Relaxed structures: NiAs

The outermost plane of Ni on both faces of a (11-20) film of NiAs was replaced by Mn or Co. The film has 16 atoms in its cell. They relaxed, at the in-plane lattice that an earlier step gave it.

A (11-20) film of NiAs, about 7 Å thick, with Mn for the outermost Ni, spin-polarized, relaxed in PBEsol (Quantum ESPRESSO):
16
Lattice="4.9562 0 0 0 6.2458 0 0 0 18.5245" pbc="T T F"
As 3.717 1.107 6.469
As 1.239 5.139 6.469
Mn 0 3.123 6.683
Mn 2.478 3.123 6.683
Ni 0 0 8.26
Ni 2.478 0 8.26
As 1.239 2.078 8.413
As 3.717 4.168 8.413
As 3.717 1.045 10.111
As 1.239 5.201 10.111
Ni 0 3.123 10.264
Ni 2.478 3.123 10.264
Mn 0 0 11.841
Mn 2.478 0 11.841
As 1.239 2.016 12.056
As 3.717 4.23 12.056
